MnCoB2 (I-4m2)

This crystal was built from FeCoB2 (I-4m2; itself made from FeB by substitution) by replacing Fe by Mn.

We optimised the atoms and lattice with plane-wave PBEsol, keeping the symmetry. We then ran r2SCAN on the result. For comparison we relaxed it with the machine-learned potential PET-OMat-S.

Computing times, on virtual CPUs of a shared Intel Xeon (Granite Rapids) server
Method | k-points | One run
PBEsol | 13×13×13 | 3.6 min on 2 CPUs
r2SCAN | 13×13×13 | 4.2 min on 2 CPUs
PET-OMat-S | n/a | under 1 s on 1 CPU
One run is the wall time to compute the 8-atom cell from scratch, at fixed geometry with those k-points, plus any analysis of its bands, orbitals and charges, which differs between methods.

The density of states is a broadened average over interpolated bands, and can be 20% or more from the value at the Fermi level itself. The formation energy's elemental references include antiferromagnetic fcc Mn. The spins were started parallel, and another order may lie lower.

The crystal is tetragonal (I-4m2). Its primitive cell in extended XYZ format, in Å:
8
Lattice="0 -2.918 0 -2.918 0 0 1.459 -1.459 -7.3257" pbc="T T T"
B -1.459 -1.459 -2.297
B 0 -1.459 -6.079
B 0 -1.459 -1.247
B 0 -2.918 -5.029
Mn 0 -2.918 -2.862
Mn -1.459 -1.459 -4.463
Co -1.459 -2.918 -6.528
Co -1.459 -2.918 -0.798

At 0 K, PET-OMat-S finds no imaginary vibration in a supercell of 32 atoms.

Property | PBEsol | PET-OMat-S | r2SCAN
Formation energy (eV/atom) | −0.490 | −0.437 | n/a
Spin moment per atom (μB) | 0.35 | n/a | 0.51
Volume per atom (Å³) | 7.80 | 8.03 | n/a
Bulk modulus (GPa) | n/a | 280 | n/a
Density of states at E_F (states/eV per atom) | 0.62 | n/a | 0.47

It has no band gap in PBEsol, and the states at the Fermi level are mainly Mn d and Co d.

A sample of this composition has been made, with a cell that fits Pnma (Fries, 2017).